Crystal record: Ag4Zn2SnGeS8 (P1)

This crystal was built from Ag2ZnSiS4 (Pc) by replacing Si by Sn, then replacing 50% of the Sn by Ge in an ordered pattern.

The DFT code relaxed the cell in HSE06, with the DFT code's soft PAW datasets, plane waves to 420 eV, Gaussian smearing of 0.02 eV, and energies, forces and stresses corrected to twice the k-points along each axis by r2SCAN's change. A copy was also relaxed with r2SCAN and the machine-learned potential PET-OMat-S.

Computing times, on virtual CPUs of a shared AMD EPYC server
Method | k-points | One run
HSE06 | 3×3×2 | 2.6 min on 2 CPUs
r2SCAN | 5×4×3 | 2.4 min on 2 CPUs
r2SCAN+SOC | 5×4×3 | 2.5 min on 6 CPUs
HISS | 3×3×2 | 2.4 min on 2 CPUs
PET-OMat-S | n/a | under 1 s on 1 CPU
One run is the wall time to compute the 16-atom cell from scratch, at fixed geometry with those k-points, plus any analysis of its bands, orbitals and charges, which differs between methods. Semilocal runs correct the energies, forces and stresses of HSE06 and HISS for a coarse k-mesh, and a single run's time leaves them out.

The formation energy's elemental references include the S8 molecule. The HSE06 k-mesh is coarse, which can put its gap about 0.05 eV off.

Triclinic, P1 (No. 1), with a = 6.562 Å, b = 6.787 Å, c = 8.121 Å, α = 90.3°, β = 90.1°, γ = 90.0°
Ge (0.004, 0.821, 0.504)
Sn (0.500, 0.179, 0.003)
S (0.664, 0.810, 0.517), (0.134, 0.195, 0.018), (0.141, 0.690, 0.730), (0.641, 0.323, 0.247), (0.608, 0.841, 0.991), (0.108, 0.135, 0.493), (0.104, 0.656, 0.279), (0.607, 0.349, 0.759)
Zn (0.503, 0.681, 0.750), (0.999, 0.320, 0.263)
Ag (0.000, 0.837, 0.005), (0.496, 0.150, 0.500), (0.491, 0.674, 0.258), (0.996, 0.337, 0.748)

Property | HSE06 | r2SCAN | PET-OMat-S
Band gap (eV) | 2.03 | 1.31 | n/a
Formation energy (eV/atom) | −0.502 | −0.508 | −0.398
Volume per atom (Å³) | 22.60 | 22.27 | 22.87
Bulk modulus (GPa) | n/a | n/a | 55

In HSE06 the gap is direct. The hybrid HISS in a DFT program disagrees on the band gap, giving 2.66 eV. PBEsol in a DFT program disagrees on the band gap, giving 0.71 eV.

At 0 K, HSE06 finds no imaginary vibration at the zone centre.